Zr2V3Ir (P63/mmc)

The starting structure is a calculated one, made by putting other elements into a structure from the Materials Project or the Crystallography Open Database and relaxing it with the learned potential PET-OMat.

Method
r2SCAN: meta-GGA DFT (our DFT code), gave the structure
HSE06: hybrid DFT (our DFT code), at the r2SCAN geometry
PBEsol: plane-wave DFT (our DFT code), relaxed for itself
PET-OMAD-S: machine-learned potential, relaxed for itself

Computing times, on virtual CPUs of a shared AMD EPYC server
Method | k-points | One run
r2SCAN (our DFT code) | 7×7×4 | 49 s on 1 CPU
r2SCAN (VASP) | 7×7×4 | not given
PBEsol (our DFT code) | 7×7×4 | 28 s on 1 CPU
r2SCAN+SOC (our DFT code) | 7×7×4 | 85 s on 2 CPUs
HSE06 (our DFT code) | 7×7×4 | 43 s on 8 CPUs
HSE12s (our DFT code) | 7×7×4 | 80 s on 8 CPUs
PET-OMAD-S | n/a | under 1 s on 1 CPU
PBEsol+DMFT (w2dynamics) | 8×8×4 | not given
One run is the wall time to compute the 12-atom cell from scratch, at fixed geometry with those k-points, plus any analysis of its bands, orbitals and charges, which differs between methods. DMFT's k-points and times are for primitive cells, which can have fewer atoms, and one run covers its bands and all the iterations of its loop.

HSE06 tends to make a metal's bands too wide and its moments too large, so a GGA is often nearer to measurement. The density of states is a broadened average over interpolated bands, and can be 20% or more from the value at the Fermi level itself.

Structure
data_Zr2V3Ir
_symmetry_space_group_name_H-M 'P63/mmc'
_symmetry_Int_Tables_number 194
_cell_length_a 5.194
_cell_length_b 5.194
_cell_length_c 8.476
_cell_angle_alpha 90
_cell_angle_beta 90
_cell_angle_gamma 120
loop_
_atom_site_label
_atom_site_fract_x
_atom_site_fract_y
_atom_site_fract_z
V1 0.34 0.17 0.25
Zr1 0.3333 0.6667 0.0591
Ir1 0 0 0

Properties
Formation energy (eV/atom): r2SCAN gives −0.454, PBEsol gives −0.419, PET-OMAD-S gives −0.380
Volume per atom (Å³): r2SCAN gives 16.50, PBEsol gives 16.08, PET-OMAD-S gives 15.94
Bulk modulus (GPa): PBEsol gives 189, PET-OMAD-S gives 157
Density of states within 0.4 eV of E_F (states/eV per atom): r2SCAN gives 0.95, HSE06 gives 0.61, PBEsol gives 1.06
Shear modulus (GPa): PBEsol gives 61, PET-OMAD-S gives 33
Debye temperature from elasticity (K): PBEsol gives 345, PET-OMAD-S gives 256

It has no band gap in r2SCAN, and the states at the Fermi level are mainly V d. It has none in HSE06 or HSE12s either. Dynamical mean-field theory (PBEsol+DMFT in w2dynamics; U = 4.9 eV and J = 0.64 eV on V d) describes the paramagnet at 600 K. Such results depend on U and J. The paramagnet is a Fermi liquid. It has a mass enhancement of 1.2 and no large unscreened d moment.

Stability
At 0 K, PBEsol finds no imaginary vibration at the zone centre.